Relaxed structures: NbSi2C2Sn

In NbSi2C2Sn at 3 GPa, every Si atom was replaced by V or Pb. Each began in the structure of NbSi2C2Sn, and the atoms and the lattice relaxed at 3 GPa within its symmetry.

NbV2C2Sn (Imm2), at 3 GPa, relaxed in r2SCAN (VASP):
{"group": "Imm2", "cell": {"a": 3.039, "b": 3.244, "c": 18.608}, "sites": [["C", "2a", 0, 0, 0.3147], ["C", "2a", 0, 0, 0.6961], ["Nb", "2a", 0, 0, 0.9859], ["Sn", "2b", 0, 0.5, 0.6175], ["V", "2b", 0, 0.5, 0.2592], ["V", "2b", 0, 0.5, 0.8766]]}

NbV2C2Sn (Imm2), at 3 GPa, relaxed in PBEsol (VASP):
{"group": "Imm2", "cell": {"a": 2.986, "b": 3.16, "c": 18.862}, "sites": [["C", "2b", 0, 0.5, 0.3153], ["C", "2b", 0, 0.5, 0.6953], ["Nb", "2b", 0, 0.5, 0.9876], ["Sn", "2a", 0, 0, 0.6163], ["V", "2a", 0, 0, 0.2581], ["V", "2a", 0, 0, 0.8774]]}

NbPb2C2Sn (Imm2), at 3 GPa, relaxed in r2SCAN (VASP):
{"group": "Imm2", "cell": {"a": 3.361, "b": 3.377, "c": 20.964}, "sites": [["C", "2b", 0, 0.5, 0.317], ["C", "2b", 0, 0.5, 0.6784], ["Nb", "2b", 0, 0.5, 0.003], ["Pb", "2a", 0, 0, 0.2486], ["Pb", "2a", 0, 0, 0.8878], ["Sn", "2a", 0, 0, 0.6151]]}

NbPb2C2Sn (Imm2), at 3 GPa, relaxed in PBEsol (VASP):
{"group": "Imm2", "cell": {"a": 3.319, "b": 3.341, "c": 20.938}, "sites": [["C", "2a", 0, 0, 0.3174], ["C", "2a", 0, 0, 0.6781], ["Nb", "2a", 0, 0, 0.0029], ["Pb", "2b", 0, 0.5, 0.2485], ["Pb", "2b", 0, 0.5, 0.8888], ["Sn", "2b", 0, 0.5, 0.6142]]}
